Y2SiSe (P4/mmm)

The starting structure is a calculated one from the Alexandria database (agm003184614).

r2SCAN: meta-GGA DFT (our DFT code), gave the structure
HSE06: hybrid DFT (our DFT code), relaxed for itself
PBEsol: plane-wave DFT (our DFT code), relaxed for itself
RPA@r2SCAN: random-phase approximation (VASP), at the r2SCAN geometry

Computing times, on virtual CPUs of a shared AMD EPYC server
Method | k-points | One run
r2SCAN (our DFT code) | 10×10×7 | 29 s on 1 CPU
r2SCAN (GPAW) | 10×10×7 | not given
PBEsol (our DFT code) | 10×10×7 | 16 s on 1 CPU
r2SCAN+SOC (our DFT code) | 10×10×7 | 65 s on 1 CPU
TM (VASP) | 10×10×7 | not given
HSEsol (our DFT code) | 8×8×6 | 40 s on 4 CPUs
HSE06 (our DFT code) | 8×8×6 | 39 s on 4 CPUs
RPA@r2SCAN (VASP) | n/a | not given
One run is the wall time to compute the 4-atom cell from scratch, at fixed geometry with those k-points, plus any analysis of its bands, orbitals and charges, which differs between methods. The RPA's time for a cell covers about twenty starts of its program, on the primitive cell and several k-meshes, which count as one run.

The RPA's numerical error is about 5 meV per atom in a crystal with a clear gap and 15 in one without, or at times three times that, so it doesn't resolve smaller differences. The Fermi velocity is from interpolated bands, which at times puts it 10 to 20% too low. HSE06 tends to make a metal's bands too wide and its moments too large, so a GGA is often nearer to measurement. The density of states is a broadened average over interpolated bands, and can be 20% or more from the value at the Fermi level itself.

The crystal is tetragonal (P4/mmm). Its primitive cell in POSCAR format:
Y2SiSe
1.0
4.1128 0 0
0 4.1128 0
0 0 5.792
Si Se Y
1 1 2
Direct
0 0 0.5
0.5 0.5 0
0 0 0
0.5 0.5 0.5

At 0 K, r2SCAN finds no imaginary vibration at the zone centre.

Formation energy (eV/atom): r2SCAN gives −1.529, HSE06 gives −1.505, PBEsol gives −1.382, RPA@r2SCAN gives −1.476
Volume per atom (Å³): r2SCAN gives 24.49, HSE06 gives 24.29, PBEsol gives 23.47
Bulk modulus (GPa): HSE06 gives 76, PBEsol gives 79
Density of states at E_F (states/eV per atom): r2SCAN gives 0.18, HSE06 gives 0.15, PBEsol gives 0.22
Shear modulus (GPa): HSE06 gives 48, PBEsol gives 46
Debye temperature from elasticity (K): HSE06 gives 357, PBEsol gives 351
Highest phonon at Γ (cm⁻¹): r2SCAN gives 278, HSE06 gives 282, PBEsol gives 286
Mean Fermi velocity (10⁵ m/s): r2SCAN gives 5.7, HSE06 gives 6.5, PBEsol gives 5.6

It has no band gap in r2SCAN, and the states at the Fermi level are mainly Y d and Si p. It has none in HSEsol or HSE06 either.